Relaxed structures: Cs2TiCl3Br3

In Cs2TiCl3Br3 at 3 GPa, every Ti atom was replaced by V, Zr or Hf. Each began in the structure of Cs2TiCl3Br3, and the atoms and the lattice relaxed at 3 GPa within its symmetry.

Cs2VCl3Br3 (R3m), at 3 GPa, spin-polarized, relaxed in PBEsol:
{"group": "R3m", "cell": {"a": 6.973, "c": 16.982}, "sites": [["Br", "9b", 0.0048, 0.5024, 0.7484], ["Cl", "9b", 0.1773, 0.3547, 0.587], ["Cs", "3a", 0, 0, 0.2492], ["Cs", "3a", 0, 0, 0.7476], ["V", "3a", 0, 0, 0.9967]]}

Cs2ZrCl3Br3 (R3m), at 3 GPa, relaxed in PBEsol:
{"group": "R3m", "cell": {"a": 7.135, "c": 17.367}, "sites": [["Br", "9b", 0.1694, 0.3388, 0.085], ["Cl", "9b", 0.1701, 0.3402, 0.584], ["Cs", "3a", 0, 0, 0.2495], ["Cs", "3a", 0, 0, 0.7475], ["Zr", "3a", 0, 0, 0.9961]]}

Cs2HfCl3Br3 (R3m), at 3 GPa, relaxed in PBEsol:
{"group": "R3m", "cell": {"a": 7.128, "c": 17.343}, "sites": [["Br", "9b", 0.1688, 0.3376, 0.0846], ["Cl", "9b", 0.1713, 0.3426, 0.5843], ["Cs", "3a", 0, 0, 0.2495], ["Cs", "3a", 0, 0, 0.7475], ["Hf", "3a", 0, 0, 0.9963]]}
